Relaxed structures: Ir3Ni

Films of Ir3Ni with (11-20) faces were cut to different thicknesses. Each has the bulk's composition, and bare surfaces. The in-plane lattice was held at the bulk's, and all atoms relaxed.

Ir3Ni (P-6m2), relaxed in r2SCAN:
{"group": "P-6m2", "cell": {"a": 2.705, "c": 8.492}, "sites": [["Ir", "1b", 0, 0, 0.5], ["Ir", "2h", "1/3", "2/3", 0.2397], ["Ni", "1a", 0, 0, 0]]}

The (11-20) surface of Ir3Ni (P-6m2), 4.0 Å film, relaxed in r2SCAN:
12
Lattice="8.4924 0 0 0 4.6855 0 0 0 15.6938" pbc="T T F"
Ir 2.063 0.899 6.621
Ir 6.43 0.899 6.621
Ir 4.246 2.206 6.616
Ni 0 2.233 6.686
Ir 2.022 3.271 7.847
Ir 6.471 3.271 7.847
Ir 4.246 4.506 7.847
Ni 0 4.59 7.847
Ni 0 2.233 9.008
Ir 2.063 0.899 9.072
Ir 6.43 0.899 9.072
Ir 4.246 2.206 9.078

The (11-20) surface of Ir3Ni (P-6m2), 4.0 Å film, relaxed in PBEsol:
12
Lattice="8.4834 0 0 0 4.6638 0 0 0 15.6938" pbc="T T F"
Ir 2.072 0.902 6.619
Ir 6.411 0.902 6.619
Ir 4.242 2.192 6.61
Ni 0 2.214 6.684
Ir 2.023 3.251 7.847
Ir 6.46 3.251 7.847
Ir 4.242 4.494 7.847
Ni 0 4.569 7.847
Ni 0 2.214 9.01
Ir 2.072 0.902 9.074
Ir 6.411 0.902 9.074
Ir 4.242 2.192 9.084

The (11-20) surface of Ir3Ni (P-6m2), 5.4 Å film, spin-polarized, relaxed in r2SCAN:
16
Lattice="8.4924 0 0 0 4.6855 0 0 0 17.0407" pbc="T T F"
Ir 4.246 2.282 6.559
Ir 2.094 0.86 6.676
Ir 6.398 0.86 6.676
Ni 0 2.22 6.711
Ir 2.044 3.205 7.756
Ir 6.449 3.205 7.756
Ni 0 4.631 7.884
Ir 4.246 4.603 7.874
Ni 0 2.288 9.157
Ir 4.246 2.26 9.167
Ir 2.044 0.863 9.285
Ir 6.449 0.863 9.285
Ni 0 4.563 10.33
Ir 2.094 3.202 10.365
Ir 6.398 3.202 10.365
Ir 4.246 4.625 10.481

The (11-20) surface of Ir3Ni (P-6m2), 5.4 Å film, spin-polarized, relaxed in PBEsol:
16
Lattice="8.4834 0 0 0 4.6638 0 0 0 17.0407" pbc="T T F"
Ir 4.242 2.268 6.569
Ir 2.086 0.85 6.679
Ir 6.397 0.85 6.679
Ni 0 2.227 6.714
Ir 2.042 3.185 7.755
Ir 6.441 3.185 7.755
Ni 0 4.612 7.878
Ir 4.242 4.588 7.865
Ni 0 2.28 9.163
Ir 4.242 2.256 9.176
Ir 2.042 0.853 9.285
Ir 6.441 0.853 9.285
Ni 0 4.559 10.327
Ir 2.086 3.181 10.361
Ir 6.397 3.181 10.361
Ir 4.242 4.6 10.472

The (11-20) surface of Ir3Ni (P-6m2), 6.7 Å film, relaxed in r2SCAN:
20
Lattice="8.4924 0 0 0 4.6855 0 0 0 18.3875" pbc="T T F"
Ir 2.064 0.86 6.63
Ir 6.428 0.86 6.63
Ir 4.246 2.267 6.603
Ni 0 2.201 6.752
Ir 2.039 3.199 7.784
Ir 6.453 3.199 7.784
Ir 4.246 4.61 7.795
Ni 0 4.631 7.898
Ir 2.063 0.791 9.194
Ir 6.429 0.791 9.194
Ni 0 2.367 9.194
Ir 4.246 2.374 9.194
Ni 0 4.631 10.489
Ir 2.039 3.199 10.604
Ir 6.453 3.199 10.604
Ir 4.246 4.61 10.592
Ni 0 2.201 11.636
Ir 2.064 0.86 11.757
Ir 6.428 0.86 11.757
Ir 4.246 2.267 11.785

The (11-20) surface of Ir3Ni (P-6m2), 6.7 Å film, relaxed in PBEsol:
20
Lattice="8.4834 0 0 0 4.6638 0 0 0 18.3875" pbc="T T F"
Ir 2.067 0.85 6.637
Ir 6.417 0.85 6.637
Ir 4.242 2.263 6.61
Ni 0 2.203 6.768
Ir 2.044 3.178 7.798
Ir 6.44 3.178 7.798
Ir 4.242 4.597 7.804
Ni 0 4.61 7.894
Ir 2.062 0.789 9.194
Ir 6.422 0.789 9.194
Ni 0 2.351 9.194
Ir 4.242 2.358 9.194
Ni 0 4.61 10.494
Ir 2.044 3.178 10.59
Ir 6.44 3.178 10.59
Ir 4.242 4.597 10.584
Ni 0 2.203 11.62
Ir 2.067 0.85 11.75
Ir 6.417 0.85 11.75
Ir 4.242 2.263 11.777

The (11-20) surface of Ir3Ni (P-6m2), 8.1 Å film, relaxed in r2SCAN:
24
Lattice="8.4924 0 0 0 4.6855 0 0 0 19.7344" pbc="T T F"
Ir 2.066 0.862 6.629
Ir 6.426 0.862 6.629
Ir 4.246 2.257 6.619
Ni 0 2.206 6.755
Ir 2.03 3.203 7.836
Ir 6.463 3.203 7.836
Ir 4.246 4.595 7.818
Ni 0 4.625 7.898
Ir 2.043 0.797 9.177
Ir 6.449 0.797 9.177
Ni 0 2.352 9.226
Ir 4.246 2.354 9.183
Ni 0 0.009 10.508
Ir 4.246 0.011 10.552
Ir 2.043 3.139 10.558
Ir 6.449 3.139 10.558
Ni 0 2.282 11.836
Ir 2.03 0.86 11.898
Ir 6.463 0.86 11.898
Ir 4.246 2.252 11.916
Ni 0 4.549 12.979
Ir 2.066 3.205 13.105
Ir 6.426 3.205 13.105
Ir 4.246 4.599 13.116

The (11-20) surface of Ir3Ni (P-6m2), 8.1 Å film, relaxed in PBEsol:
24
Lattice="8.4834 0 0 0 4.6638 0 0 0 19.7344" pbc="T T F"
Ir 2.072 0.855 6.638
Ir 6.412 0.855 6.638
Ir 4.242 2.252 6.623
Ni 0 2.2 6.781
Ir 2.035 3.183 7.845
Ir 6.449 3.183 7.845
Ir 4.242 4.585 7.825
Ni 0 4.601 7.892
Ir 2.045 0.793 9.186
Ir 6.438 0.793 9.186
Ni 0 2.34 9.24
Ir 4.242 2.343 9.189
Ni 0 0.009 10.495
Ir 4.242 0.011 10.545
Ir 2.045 3.125 10.549
Ir 6.438 3.125 10.549
Ni 0 2.269 11.842
Ir 2.035 0.851 11.889
Ir 6.449 0.851 11.889
Ir 4.242 2.253 11.909
Ni 0 4.532 12.953
Ir 2.072 3.187 13.097
Ir 6.412 3.187 13.097
Ir 4.242 4.584 13.111
